Relaxed structures: FeGa3

Films of FeGa3 with (001) faces were cut to different thicknesses. Each has the bulk's composition, and bare surfaces. The in-plane lattice was held at the bulk's, and all atoms relaxed.

The (001) surface of FeGa3 (P42/mnm), 6.5 Å film, spin-polarized, relaxed in PBEsol (GPAW):
16
Lattice="6.2026 0 0 0 6.2026 0 0 0 19.3192" pbc="T T F"
Ga 4.15 2.052 6.55
Ga 2.052 4.15 6.55
Ga 3.101 0 7.854
Ga 0 3.101 7.854
Fe 2.272 2.272 8.11
Fe 3.931 3.931 8.11
Ga 1.018 1.018 9.606
Ga 5.185 5.185 9.606
Ga 4.119 2.084 9.713
Ga 2.084 4.119 9.713
Fe 5.373 0.83 11.209
Fe 0.83 5.373 11.209
Ga 3.101 0 11.466
Ga 0 3.101 11.466
Ga 1.049 1.049 12.769
Ga 5.153 5.153 12.769

The (001) surface of FeGa3 (P42/mnm), 9.7 Å film, spin-polarized, relaxed in PBEsol (GPAW):
24
Lattice="6.2026 0 0 0 6.2026 0 0 0 22.5595" pbc="T T F"
Ga 4.119 2.084 6.478
Ga 2.084 4.119 6.478
Ga 3.101 0 7.852
Ga 0 3.101 7.852
Fe 2.255 2.255 8.106
Fe 3.948 3.948 8.106
Ga 4.149 2.053 9.598
Ga 2.053 4.149 9.598
Ga 0.975 0.975 9.678
Ga 5.228 5.228 9.678
Ga 3.101 0 11.28
Fe 5.268 0.934 11.28
Ga 0 3.101 11.28
Fe 0.934 5.268 11.28
Ga 0.975 0.975 12.882
Ga 5.228 5.228 12.882
Ga 4.149 2.053 12.961
Ga 2.053 4.149 12.961
Fe 2.255 2.255 14.453
Fe 3.948 3.948 14.453
Ga 3.101 0 14.707
Ga 0 3.101 14.707
Ga 4.119 2.084 16.082
Ga 2.084 4.119 16.082

The (001) surface of FeGa3 (P42/mnm), 13.0 Å film, spin-polarized, relaxed in PBEsol (GPAW):
32
Lattice="6.2026 0 0 0 6.2026 0 0 0 25.7997" pbc="T T F"
Ga 4.096 2.107 6.472
Ga 2.107 4.096 6.472
Ga 3.101 0 7.859
Ga 0 3.101 7.859
Fe 2.25 2.25 8.105
Fe 3.952 3.952 8.105
Ga 4.137 2.066 9.611
Ga 2.066 4.137 9.611
Ga 0.967 0.967 9.679
Ga 5.236 5.236 9.679
Ga 3.101 0 11.261
Fe 5.253 0.95 11.29
Ga 0 3.101 11.261
Fe 0.95 5.253 11.29
Ga 0.982 0.982 12.811
Ga 5.221 5.221 12.811
Ga 4.083 2.12 12.988
Ga 2.12 4.083 12.988
Ga 3.101 0 14.539
Fe 2.152 2.152 14.51
Ga 0 3.101 14.539
Fe 4.051 4.051 14.51
Ga 4.068 2.135 16.121
Ga 2.135 4.068 16.121
Ga 1.036 1.036 16.189
Ga 5.167 5.167 16.189
Fe 5.351 0.851 17.694
Fe 0.851 5.351 17.694
Ga 3.101 0 17.94
Ga 0 3.101 17.94
Ga 0.994 0.994 19.328
Ga 5.208 5.208 19.328

The (001) surface of FeGa3 (P42/mnm), 16.2 Å film, spin-polarized, relaxed in PBEsol (GPAW):
40
Lattice="6.2026 0 0 0 6.2026 0 0 0 29.04" pbc="T T F"
Ga 4.099 2.103 6.477
Ga 2.103 4.099 6.477
Ga 3.101 0 7.857
Ga 0 3.101 7.857
Fe 2.249 2.249 8.105
Fe 3.954 3.954 8.105
Ga 4.137 2.066 9.609
Ga 2.066 4.137 9.609
Ga 0.967 0.967 9.681
Ga 5.236 5.236 9.681
Ga 3.101 0 11.259
Fe 5.251 0.951 11.291
Ga 0 3.101 11.259
Fe 0.951 5.251 11.291
Ga 0.977 0.977 12.818
Ga 5.225 5.225 12.818
Ga 4.075 2.128 12.985
Ga 2.128 4.075 12.985
Ga 3.101 0 14.52
Fe 2.14 2.14 14.52
Ga 0 3.101 14.52
Fe 4.063 4.063 14.52
Ga 4.075 2.128 16.055
Ga 2.128 4.075 16.055
Ga 0.977 0.977 16.222
Ga 5.225 5.225 16.222
Fe 5.251 0.951 17.749
Fe 0.951 5.251 17.749
Ga 3.101 0 17.781
Ga 0 3.101 17.781
Ga 0.967 0.967 19.359
Ga 4.137 2.066 19.431
Ga 2.066 4.137 19.431
Ga 5.236 5.236 19.359
Fe 2.249 2.249 20.935
Fe 3.954 3.954 20.935
Ga 3.101 0 21.183
Ga 0 3.101 21.183
Ga 4.099 2.103 22.563
Ga 2.103 4.099 22.563
